Relaxed structures: Tl2WCl6

Films of Tl2WCl6 with (111) faces were cut to different thicknesses. Each has the bulk's composition, and bare surfaces. The in-plane lattice was held at the bulk's, and all atoms relaxed.

The (111) surface of Tl2WCl6 (Fm-3m), 5.8 Å film, relaxed in PBE:
9
Lattice="7.1224 0 0 -3.5612 6.1682 0 0 0 15.9078" pbc="T T F"
Cl 3.561 0.101 6.597
Cl 1.868 3.034 6.597
Cl 5.254 3.034 6.597
Tl 0 0 6.909
W 3.561 2.056 7.954
Tl 0 4.112 8.998
Cl 1.868 1.079 9.311
Cl 5.254 1.079 9.311
Cl 3.561 4.011 9.311

The (111) surface of Tl2WCl6 (Fm-3m), 11.6 Å film, relaxed in PBE:
18
Lattice="7.1224 0 0 -3.5612 6.1682 0 0 0 21.7233" pbc="T T F"
Cl 3.561 0.094 6.558
Cl 1.862 3.037 6.558
Cl 5.26 3.037 6.558
Tl 0 0 6.859
W 3.561 2.056 7.886
Tl 0 4.112 9.178
Cl 1.879 1.085 9.276
Cl 5.243 1.085 9.276
Cl 3.561 3.998 9.276
Cl 0 2.17 12.447
Cl -1.682 5.083 12.447
Cl 1.682 5.083 12.447
Tl 3.561 2.056 12.545
W 0 4.112 13.837
Tl 0 0 14.864
Cl -1.699 3.131 15.165
Cl 1.699 3.131 15.165
Cl 0 6.074 15.165

The (111) surface of Tl2WCl6 (Fm-3m), 17.4 Å film, relaxed in PBE:
27
Lattice="7.1224 0 0 -3.5612 6.1682 0 0 0 27.5388" pbc="T T F"
Cl 3.561 0.094 6.557
Cl 1.862 3.037 6.557
Cl 5.261 3.037 6.557
Tl 0 0 6.854
W 3.561 2.056 7.881
Tl 0 4.112 9.219
Cl 1.881 1.086 9.277
Cl 5.241 1.086 9.277
Cl 3.561 3.996 9.277
Tl 3.561 2.056 12.426
Cl 0 2.167 12.404
Cl -1.685 5.085 12.404
Cl 1.685 5.085 12.404
W 0 4.112 13.769
Tl 0 0 15.113
Cl -1.685 3.14 15.135
Cl 1.685 3.14 15.135
Cl 0 6.057 15.135
Cl 1.68 0.97 18.262
Cl 5.443 0.97 18.262
Tl 0 4.112 18.32
Cl 3.561 4.228 18.262
W 0 0 19.658
Tl 3.561 2.056 20.685
Cl 0 1.962 20.982
Cl -1.862 5.187 20.982
Cl 1.862 5.187 20.982
